Relaxed structures: Ba2Sr3Pd

Films of Ba2Sr3Pd were cut with (010) or (100) faces. Each has the bulk's composition, and bare surfaces. Indices refer to the conventional cell of the ordered crystal (Immm). The in-plane lattice was held at the bulk's, and all atoms relaxed.

Ba2Sr3Pd (Immm), relaxed in r2SCAN+rVV10:
{"group": "Immm", "cell": {"a": 4.462, "b": 6.012, "c": 22.279}, "sites": [["Ba", "4i", 0, 0, 0.1954], ["Pd", "2d", 0, 0.5, 0], ["Sr", "2a", 0, 0, 0], ["Sr", "4i", 0, 0, 0.408]]}

The (010) surface of Ba2Sr3Pd (Immm), 11.9 Å film, relaxed in r2SCAN:
24
Lattice="22.5184 0 0 0 4.5021 0 0 0 21.9212" pbc="T T F"
Sr 11.259 2.251 6.398
Sr 2.025 2.251 6.465
Ba 6.754 2.251 6.549
Ba 15.764 2.251 6.549
Sr 20.493 2.251 6.465
Pd 0 0 6.552
Pd 11.259 2.251 9.348
Sr 9.208 0 9.375
Sr 13.31 0 9.375
Sr 0 0 9.507
Ba 4.345 0 9.553
Ba 18.173 0 9.553
Ba 6.914 2.251 12.368
Sr 11.259 2.251 12.414
Ba 15.605 2.251 12.368
Sr 2.051 2.251 12.546
Sr 20.467 2.251 12.546
Pd 0 0 12.573
Ba 4.505 0 15.373
Ba 18.013 0 15.373
Pd 11.259 2.251 15.37
Sr 0 0 15.524
Sr 9.234 0 15.456
Sr 13.284 0 15.456

The (010) surface of Ba2Sr3Pd (Immm), 11.9 Å film, relaxed in PBEsol:
24
Lattice="21.7552 0 0 0 4.3877 0 0 0 21.9212" pbc="T T F"
Sr 2.005 2.194 6.524
Sr 10.878 2.194 6.47
Sr 19.75 2.194 6.524
Pd 0 0 6.611
Ba 6.534 2.194 6.598
Ba 15.222 2.194 6.598
Sr 8.846 0 9.418
Sr 12.909 0 9.418
Pd 10.878 2.194 9.374
Sr 0 0 9.525
Ba 4.225 0 9.545
Ba 17.53 0 9.545
Ba 6.652 2.194 12.376
Sr 10.878 2.194 12.396
Ba 15.103 2.194 12.376
Pd 0 0 12.548
Sr 2.032 2.194 12.503
Sr 19.723 2.194 12.503
Ba 4.344 0 15.323
Ba 17.411 0 15.323
Pd 10.878 2.194 15.31
Sr 8.872 0 15.397
Sr 12.883 0 15.397
Sr 0 0 15.451

The (010) surface of Ba2Sr3Pd (Immm), 11.9 Å film, relaxed in r2SCAN+rVV10:
24
Lattice="22.2819 0 0 0 4.4614 0 0 0 21.9212" pbc="T T F"
Sr 11.141 2.231 6.404
Sr 2.022 2.231 6.465
Ba 6.685 2.231 6.541
Ba 15.597 2.231 6.541
Sr 20.259 2.231 6.465
Pd 0 0 6.574
Sr 9.092 0 9.381
Sr 13.189 0 9.381
Pd 11.141 2.231 9.352
Sr 0 0 9.515
Ba 4.302 0 9.551
Ba 17.98 0 9.551
Ba 6.839 2.231 12.37
Sr 11.141 2.231 12.406
Ba 15.443 2.231 12.37
Sr 2.049 2.231 12.54
Sr 20.233 2.231 12.54
Pd 0 0 12.569
Pd 11.141 2.231 15.348
Ba 4.456 0 15.38
Ba 17.826 0 15.38
Sr 0 0 15.517
Sr 9.118 0 15.456
Sr 13.163 0 15.456

The (100) surface of Ba2Sr3Pd (Immm), 8.8 Å film, relaxed in r2SCAN:
24
Lattice="22.5184 0 0 0 6.0464 0 0 0 19.5815" pbc="T T F"
Sr 2.233 3.023 6.38
Ba 6.931 3.023 6.355
Ba 15.587 3.023 6.355
Sr 20.286 3.023 6.38
Pd 11.259 0 6.7
Sr 11.259 3.023 6.913
Pd 0 3.023 8.313
Sr 0 0 8.351
Ba 4.444 0 8.754
Ba 18.074 0 8.754
Sr 9.238 0 8.894
Sr 13.28 0 8.894
Sr 2.021 3.023 10.687
Sr 20.498 3.023 10.687
Ba 6.815 3.023 10.828
Ba 15.704 3.023 10.828
Sr 11.259 3.023 11.23
Pd 11.259 0 11.268
Sr 0 0 12.668
Pd 0 3.023 12.882
Ba 4.328 0 13.226
Sr 9.026 0 13.201
Sr 13.492 0 13.201
Ba 18.19 0 13.226

The (100) surface of Ba2Sr3Pd (Immm), 8.8 Å film, relaxed in PBEsol:
24
Lattice="21.7552 0 0 0 5.9475 0 0 0 19.5815" pbc="T T F"
Sr 2.205 2.974 6.438
Ba 6.716 2.974 6.448
Ba 15.04 2.974 6.448
Sr 19.55 2.974 6.438
Pd 10.878 0 6.758
Sr 10.878 2.974 6.986
Pd 0 2.974 8.335
Sr 0 0 8.392
Ba 4.303 0 8.783
Ba 17.452 0 8.783
Sr 8.888 0 8.923
Sr 12.867 0 8.923
Sr 1.989 2.974 10.658
Sr 19.766 2.974 10.658
Ba 6.575 2.974 10.799
Ba 15.18 2.974 10.799
Pd 10.878 0 11.247
Sr 10.878 2.974 11.189
Sr 0 0 12.595
Pd 0 2.974 12.824
Ba 4.162 0 13.133
Sr 8.672 0 13.144
Sr 13.083 0 13.144
Ba 17.593 0 13.133

The (100) surface of Ba2Sr3Pd (Immm), 8.8 Å film, relaxed in r2SCAN+rVV10:
24
Lattice="22.2819 0 0 0 6.0124 0 0 0 19.5815" pbc="T T F"
Sr 2.22 3.006 6.377
Ba 6.87 3.006 6.362
Ba 15.412 3.006 6.362
Sr 20.062 3.006 6.377
Pd 11.141 0 6.714
Sr 11.141 3.006 6.941
Pd 0 3.006 8.318
Sr 0 0 8.358
Ba 4.395 0 8.764
Ba 17.887 0 8.764
Sr 9.129 0 8.906
Sr 13.153 0 8.906
Sr 2.012 3.006 10.675
Sr 20.27 3.006 10.675
Ba 6.746 3.006 10.817
Ba 15.536 3.006 10.817
Sr 11.141 3.006 11.223
Pd 11.141 0 11.263
Sr 0 0 12.64
Pd 0 3.006 12.867
Ba 4.271 0 13.22
Sr 8.921 0 13.204
Sr 13.361 0 13.204
Ba 18.011 0 13.22
